Computed properties of BaCdO2 (P4/nmm)

This crystal was built from BaMgO2 (P4/nmm) by replacing Mg by Zn, then replacing Zn by Cd.

VASP relaxed the cell in r2SCAN, with PBE PAW potentials (O, Cd, Ba_sv_GW), a 520 eV cutoff, Gaussian smearing of 0.1 eV. That geometry also served for the hybrid HSE06 (VASP). A copy was also relaxed with PBEsol (VASP) and the machine-learned potential PET-OMat-S.

Computing times, on virtual CPUs of a shared Intel Xeon server
Method | k-points | One run
r2SCAN (VASP) | 10×10×5 | 4.2 min on 6 CPUs
PBEsol (VASP) | 10×10×5 | 3 min on 2 CPUs
mBJ (VASP) | 10×10×5 | 5.1 min on 2 CPUs
mTASK (VASP) | 10×10×5 | 7.3 min on 2 CPUs
HSE06 (VASP) | 6×6×3 | 26 min on 16 CPUs
HSE06+BSE (VASP) | 6×6×3 | 16 min on 16 CPUs
PET-OMat-S | n/a | under 1 s on 1 CPU
One run is the wall time to compute the 8-atom cell from scratch, at fixed geometry with those k-points, plus any analysis of its bands, orbitals and charges, which differs between methods. The time of a method with +BSE in its name includes its semilocal bands and screening, but not the run whose gap it borrows.

A machine-learned potential finds that this structure, once disturbed, distorts and gains at least 50 meV per atom. Optical values are for the mean permittivity over polarisations, from direct transitions, broadened by 0.1 eV or more, and lack excitons, local fields and phonons. They have a k-mesh of their own (16×16×8), which can leave them a few per cent off. For HSE06 they come from the transitions of r2SCAN, all moved by the difference between the direct gaps, which can jump by a few tenths of an eV where that gap changes its k-point or its bands. The onset of absorption is not the band gap. In tests on known crystals, it was typically 23% too low in PBEsol and 8% too low in r2SCAN, but 9% too high with the hybrid HSE06. In tests on transparent crystals, the index at 589 nm was typically 11% too high in PBEsol and 6% too high in r2SCAN, and 3 or 4% off with the hybrid HSE06.

The crystal is tetragonal (P4/nmm). Its primitive cell in fractional coordinates:
a, b, c = 4.203, 4.203, 8.125 Å; α, β, γ = 90°, 90°, 90°
O 0 0 0
O 0.5 0.5 0
O 0.5 0 0.6307
O 0 0.5 0.3693
Cd 0.5 0 0.9022
Cd 0 0.5 0.0978
Ba 0.5 0 0.327
Ba 0 0.5 0.673

Cd has 5 O at 2.21 to 2.25 Å.

Band gap (eV): r2SCAN gives 1.46, HSE06 gives 2.28, PBEsol gives 0.94
Formation energy (eV/atom): r2SCAN gives −1.999, PBEsol gives −1.833
Volume per atom (Å³): r2SCAN gives 17.94, PBEsol gives 17.53, PET-OMat-S gives 18.70
Onset of strong absorption (10 per μm), in eV: r2SCAN gives 3.23, HSE06 gives 3.87, PBEsol gives 2.79
Reflectance at 589 nm (%): r2SCAN gives 14.9, HSE06 gives 12.3, PBEsol gives 19.0
Refractive index at 589 nm: r2SCAN gives 2.26, HSE06 gives 2.08, PBEsol gives 2.52

In r2SCAN the gap is indirect; the valence edge is mainly O p; the conduction edge is mainly Cd s and O s. Excitons were added by the Bethe-Salpeter equation (HSE06+BSE, in VASP), on r2SCAN bands moved rigidly to the gap of HSE06. The equation's k-mesh and limited bands can put its refractive index 5% off, or 10% near the absorption edge. HSE06's gap is often 1 to 3 eV too narrow in a wide-gap crystal, and about 1 eV in a thin film, which puts the excitons too low by as much, and an index up to 15% too high. In HSE06+BSE, the mean refractive index at 589 nm is 2.37.

At 0 K, PET-OMat-S finds it unstable, with imaginary vibration at the zone centre (down to 57i cm⁻¹).